Computed properties of NbW5Mo4 (P4/mmm)

The starting structure is a calculated one from the Alexandria database (agm003647861).

How was it computed?
Structure relaxed by r2SCAN in our DFT code. Also run on that structure: the hybrid HSE06 (our DFT code). Relaxed separately: PBEsol (our DFT code) and the machine-learned potential MACE-MPA-0.

Computing times, on virtual CPUs of a shared AMD EPYC server
Method | k-points | One run
r2SCAN (our DFT code) | 10×10×2 | 50 s on 1 CPU
r2SCAN (VASP) | 10×10×2 | not given
PBEsol (our DFT code) | 10×10×2 | 34 s on 1 CPU
r2SCAN+SOC (our DFT code) | 10×10×2 | 68 s on 2 CPUs
HISS (our DFT code) | 10×10×2 | 43 s on 6 CPUs
HSE06 (our DFT code) | 10×10×2 | 41 s on 6 CPUs
MACE-MPA-0 | n/a | under 1 s on 1 CPU
One run is the wall time to compute the 10-atom cell from scratch, at fixed geometry with those k-points, plus any analysis of its bands, orbitals and charges, which differs between methods.

HSE06 tends to make a metal's bands too wide and its moments too large, so a GGA is often nearer to measurement. The density of states is a broadened average over interpolated bands, and can be 20% or more from the value at the Fermi level itself.

What does the calculation predict?
Formation energy (eV/atom): r2SCAN gives −0.023, PBEsol gives −0.029, MACE-MPA-0 gives −0.029
Volume per atom (Å³): r2SCAN gives 15.97, PBEsol gives 15.69, MACE-MPA-0 gives 16.06
Bulk modulus (GPa): PBEsol gives 294, MACE-MPA-0 gives 333
Density of states at E_F (states/eV per atom): r2SCAN gives 0.54, HSE06 gives 0.42, PBEsol gives 0.59
Highest phonon at Γ (cm⁻¹): PBEsol gives 269, MACE-MPA-0 gives 263

It has no band gap in r2SCAN, and the states at the Fermi level are mainly W d and Mo d. It has none in HISS or HSE06 either. With 13×13×3 k-points in place of 10×10×2, r2SCAN gives a density of states at E_F of 0.48 states/eV per atom.

What is known of its stability?
At 0 K, PBEsol finds no imaginary vibration at the zone centre.

Where are the atoms?
The crystal is tetragonal, P4/mmm (No. 123), with a = 3.170 Å, c = 15.890 Å. Its sites are Nb 1a (0, 0, 0); Mo 2g (0, 0, 0.2021), 2g (0, 0, 0.4007); W 1d (1/2, 1/2, 1/2), 2h (1/2, 1/2, 0.1039), 2h (1/2, 1/2, 0.3019).